Hexagonal Na2SeO from first principles

This crystal was modelled from Li2SO (P63mc; itself made from LiO by substitution) by replacing S by Se, then replacing Li by Na.

LDA: plane-wave DFT (Quantum ESPRESSO), gave the structure
HSE06: hybrid DFT (VASP), at the LDA geometry
SevenNet-l3i5: machine-learned potential, relaxed for itself
PBE: plane-wave DFT (VASP), relaxed for itself

Computing times, on virtual CPUs of a shared server
Method | k-points | One run
LDA (Quantum ESPRESSO) | 7×7×3 | 90 s on 2 CPUs
PBE (VASP) | 7×7×3 | not given
TPSS (VASP) | 7×7×3 | not given
HSE06 (VASP) | 4×4×2 | not given
SevenNet-l3i5 | n/a | under 1 s on 1 CPU
One run is the wall time to compute the 8-atom cell from scratch, at fixed geometry with those k-points, plus any analysis of its bands, orbitals and charges, which differs between methods.

A machine-learned potential finds that this structure, once disturbed, distorts and gains at least 97 meV per atom.

The crystal is hexagonal (P63mc). Its primitive cell in JSON:
{"lattice_angstrom": [[4.1587, 0.0, 0.0], [-2.0793, 3.6015, 0.0], [0.0, 0.0, 9.3151]], "species": ["Na", "Na", "Na", "Na", "O", "O", "Se", "Se"], "fractional": [[0.0, 0.0, 0.019], [0.0, 0.0, 0.519], [0.3333, 0.6667, 0.2183], [0.6667, 0.3333, 0.7183], [0.3333, 0.6667, 0.6545], [0.6667, 0.3333, 0.1545], [0.6667, 0.3333, 0.3583], [0.3333, 0.6667, 0.8583]]}

Property | Method and value
Band gap (eV) | LDA gives 0.00, HSE06 gives 0.98, PBE gives 0.00
Formation energy (eV/atom) | LDA gives −0.979, SevenNet-l3i5 gives −0.857, PBE gives −0.891
Volume per atom (Å³) | LDA gives 17.44, SevenNet-l3i5 gives 20.92, PBE gives 19.75
Highest TO phonon at Γ (cm⁻¹) | SevenNet-l3i5 gives 568

It has no band gap in LDA.

At 0 K, local-orbital PBEsol in the program SIESTA finds it unstable, with imaginary vibration at the zone centre (down to 84i cm⁻¹).